Computed properties of Mg4YSe5 (I4/mmm)

This crystal was modelled from Mg4ScSe5 (I4/mmm) by replacing Sc by Y.

How was it computed?
VASP relaxed the cell in r2SCAN, with PBE PAW potentials (Mg, Se, Y_sv), a 450 eV cutoff, Gaussian smearing of 0.1 eV. A copy was also relaxed with PBEsol (VASP) and the machine-learned potential PET-OMAD-S.

Computing times, on virtual CPUs of a shared Intel Xeon server
Method | k-points | One run
r2SCAN (VASP) | 8×8×8 | 3.4 min on 2 CPUs
PBEsol (VASP) | 8×8×8 | 2.7 min on 1 CPU
MS0 (VASP) | 8×8×8 | 9.9 min on 1 CPU
HSE06 (VASP) | 8×8×8 | 34 min on 16 CPUs
PET-OMAD-S | n/a | under 1 s on 1 CPU
One run is the wall time to compute the 10-atom cell from scratch, at fixed geometry with those k-points, plus any analysis of its bands, orbitals and charges, which differs between methods. HSE06 (VASP) takes its exact exchange from every second k-point along each axis.

The density of states is a broadened average over interpolated bands, and can be 20% or more from the value at the Fermi level itself.

Where are the atoms?
The crystal is tetragonal (I4/mmm). Its primitive cell in POSCAR format:
Mg4YSe5
1.0
0 -3.9264 0
-3.9264 0 0
1.9632 -1.9632 -13.9681
Mg Y Se
4 1 5
Direct
0.2017 0.7983 0.5967
0.7983 0.2017 0.4033
0.3956 0.6044 0.2089
0.6044 0.3956 0.7911
0 0 0
0.5 0.5 0
0.1038 0.8962 0.7925
0.8962 0.1038 0.2075
0.2987 0.7013 0.4026
0.7013 0.2987 0.5974

What is known of its stability?
At 0 K, PET-OMAD-S finds no imaginary vibration in a supercell of 40 atoms.

What does the calculation predict?
Formation energy (eV/atom): r2SCAN gives −1.522, PBEsol gives −1.340, PET-OMAD-S gives −1.367
Volume per atom (Å³): r2SCAN gives 21.53, PBEsol gives 21.19, PET-OMAD-S gives 21.28
Bulk modulus (GPa): PET-OMAD-S gives 60
Density of states at E_F (states/eV per atom): r2SCAN gives 0.20, PBEsol gives 0.20

It has no band gap in r2SCAN. It has none in HSE06 either.